Relaxed structures: Al2Ru

Films of Al2Ru were cut with (110), (111) or (311) faces. Each has the bulk's composition, and bare surfaces. The in-plane lattice was held at the bulk's, and all atoms relaxed.

The (110) surface of Al2Ru (Fm-3m), 12.2 Å film, relaxed in LDA (Quantum ESPRESSO):
18
Lattice="5.7684 0 0 0 4.0789 0 0 0 23.1971" pbc="T T F"
Ru 0 2.039 6.445
Al 1.37 0 6.644
Al 4.399 0 6.644
Ru 2.884 0 8.542
Al 1.385 2.039 8.492
Al 4.383 2.039 8.492
Al 1.435 0 10.574
Al 4.334 0 10.574
Ru 0 2.039 10.59
Ru 2.884 0 12.607
Al 1.45 2.039 12.623
Al 4.319 2.039 12.623
Al 1.499 0 14.705
Al 4.269 0 14.705
Ru 0 2.039 14.656
Al 1.515 2.039 16.554
Al 4.254 2.039 16.554
Ru 2.884 0 16.752

The (111) surface of Al2Ru (Fm-3m), 13.3 Å film, relaxed in LDA (Quantum ESPRESSO):
12
Lattice="4.0789 0 0 -2.0394 3.5324 0 0 0 24.6562" pbc="T T F"
Al 0 2.355 6.763
Ru 2.039 1.177 7.318
Al 0 0 8.253
Al 2.039 1.177 9.775
Ru 0 0 10.736
Al 0 2.355 11.435
Al 0 0 13.221
Ru 0 2.355 13.92
Al 2.039 1.177 14.882
Al 0 2.355 16.403
Ru 2.039 1.177 17.338
Al 0 0 17.894

The (311) surface of Al2Ru (Fm-3m), 12.2 Å film, relaxed in LDA (Quantum ESPRESSO):
21
Lattice="4.0789 0 0 -2.0394 6.764 0 0 0 24.3049" pbc="T T F"
Al 2.039 4.263 6.718
Ru 2.039 1.919 6.87
Al 0 6.392 7.612
Al 0 1.483 8.107
Ru 2.039 5.634 8.633
Al 2.039 3.041 9.088
Al 0 4.878 9.966
Ru 0 2.444 10.463
Al 2.039 6.748 10.843
Al 2.039 1.82 11.716
Ru 0 6.149 12.152
Al 0 3.714 12.589
Al 2.039 5.55 13.462
Ru 2.039 3.09 13.842
Al 2.039 0.656 14.339
Al 0 2.493 15.217
Ru 2.039 6.664 15.672
Al 2.039 4.051 16.197
Al 0 5.907 16.693
Ru 0 3.615 17.435
Al 0 1.271 17.587
